Relaxed structures: PbS

Films of PbS with (11-20) faces were cut to different thicknesses. Each has the bulk's composition, and bare surfaces. The in-plane lattice was held at the bulk's, and all atoms relaxed.

The (11-20) surface of PbS (P63/mmc), 4.1 Å film, relaxed in r2SCAN (VASP):
8
Lattice="7.3342 0 0 0 7.1422 0 0 0 15.0347" pbc="T T F"
S 5.501 1.182 6.734
Pb 0 3.571 6.674
Pb 3.667 3.571 6.674
S 1.834 5.96 6.734
S 1.834 2.389 8.3
S 5.501 4.753 8.3
Pb 0 0 8.361
Pb 3.667 0 8.361

The (11-20) surface of PbS (P63/mmc), 4.1 Å film, relaxed in PBEsol (Quantum ESPRESSO):
8
Lattice="7.2671 0 0 0 7.0494 0 0 0 15.0347" pbc="T T F"
S 5.45 1.193 6.717
Pb 0 3.525 6.689
Pb 3.634 3.525 6.689
S 1.817 5.856 6.717
Pb 0 0 8.346
Pb 3.634 0 8.346
S 1.817 2.332 8.318
S 5.45 4.718 8.318

The (11-20) surface of PbS (P63/mmc), 4.1 Å film, relaxed in LDA (SIESTA):
8
Lattice="7.2705 0 0 0 7.009 0 0 0 15.0347" pbc="T T F"
S 5.453 1.169 6.678
Pb 0 3.505 6.694
Pb 3.635 3.505 6.694
S 1.818 5.84 6.678
Pb 0 0 8.34
Pb 3.635 0 8.34
S 1.818 2.336 8.357
S 5.453 4.673 8.357

The (11-20) surface of PbS (P63/mmc), 6.1 Å film, relaxed in r2SCAN (VASP):
12
Lattice="7.3342 0 0 0 7.1422 0 0 0 17.0694" pbc="T T F"
Pb 0 3.571 6.621
Pb 3.667 3.571 6.621
S 5.501 1.373 6.667
S 1.834 5.769 6.667
Pb 0 0 8.535
Pb 3.667 0 8.535
S 1.834 2.415 8.535
S 5.501 4.727 8.535
S 5.501 1.373 10.403
Pb 0 3.571 10.448
Pb 3.667 3.571 10.448
S 1.834 5.769 10.403

The (11-20) surface of PbS (P63/mmc), 6.1 Å film, relaxed in PBEsol (Quantum ESPRESSO):
12
Lattice="7.2671 0 0 0 7.0494 0 0 0 17.0694" pbc="T T F"
Pb 0 3.525 6.649
Pb 3.634 3.525 6.649
S 5.45 1.344 6.691
S 1.817 5.705 6.691
Pb 0 0 8.535
Pb 3.634 0 8.535
S 1.817 2.357 8.535
S 5.45 4.692 8.535
S 5.45 1.344 10.379
Pb 0 3.525 10.42
Pb 3.634 3.525 10.42
S 1.817 5.705 10.379

The (11-20) surface of PbS (P63/mmc), 6.1 Å film, relaxed in LDA (SIESTA):
12
Lattice="7.2705 0 0 0 7.009 0 0 0 17.0694" pbc="T T F"
Pb 0 3.505 6.645
Pb 3.635 3.505 6.645
S 5.453 1.323 6.687
S 1.818 5.686 6.687
Pb 0 0 8.535
Pb 3.635 0 8.535
S 1.818 2.331 8.535
S 5.453 4.678 8.535
S 5.453 1.323 10.382
Pb 0 3.505 10.424
Pb 3.635 3.505 10.424
S 1.818 5.686 10.382

The (11-20) surface of PbS (P63/mmc), 8.1 Å film, relaxed in r2SCAN (VASP):
16
Lattice="7.3342 0 0 0 7.1422 0 0 0 19.1041" pbc="T T F"
Pb 0 3.571 6.514
Pb 3.667 3.571 6.514
S 5.501 1.252 6.615
S 1.834 5.89 6.615
S 1.834 2.426 8.215
S 5.501 4.716 8.215
Pb 0 0 8.275
Pb 3.667 0 8.275
Pb 0 3.571 10.829
Pb 3.667 3.571 10.829
S 5.501 1.145 10.889
S 1.834 5.997 10.889
S 1.834 2.319 12.489
S 5.501 4.823 12.489
Pb 0 0 12.59
Pb 3.667 0 12.59

The (11-20) surface of PbS (P63/mmc), 8.1 Å film, relaxed in PBEsol (Quantum ESPRESSO):
16
Lattice="7.2671 0 0 0 7.0494 0 0 0 19.1041" pbc="T T F"
Pb 0 3.525 6.586
Pb 3.634 3.525 6.586
S 5.45 1.256 6.672
S 1.817 5.793 6.672
Pb 0 0 8.346
Pb 3.634 0 8.346
S 1.817 2.386 8.306
S 5.45 4.664 8.306
S 5.45 1.139 10.798
Pb 0 3.525 10.758
Pb 3.634 3.525 10.758
S 1.817 5.911 10.798
S 1.817 2.268 12.432
S 5.45 4.781 12.432
Pb 0 0 12.518
Pb 3.634 0 12.518

The (11-20) surface of PbS (P63/mmc), 8.1 Å film, relaxed in LDA (SIESTA):
16
Lattice="7.2705 0 0 0 7.009 0 0 0 19.1041" pbc="T T F"
Pb 0 3.505 6.615
Pb 3.635 3.505 6.615
S 5.453 1.242 6.674
S 1.818 5.767 6.674
Pb 0 0 8.376
Pb 3.635 0 8.376
S 1.818 2.378 8.369
S 5.453 4.631 8.369
S 5.453 1.126 10.735
Pb 0 3.505 10.728
Pb 3.635 3.505 10.728
S 1.818 5.883 10.735
S 1.818 2.263 12.43
S 5.453 4.746 12.43
Pb 0 0 12.489
Pb 3.635 0 12.489
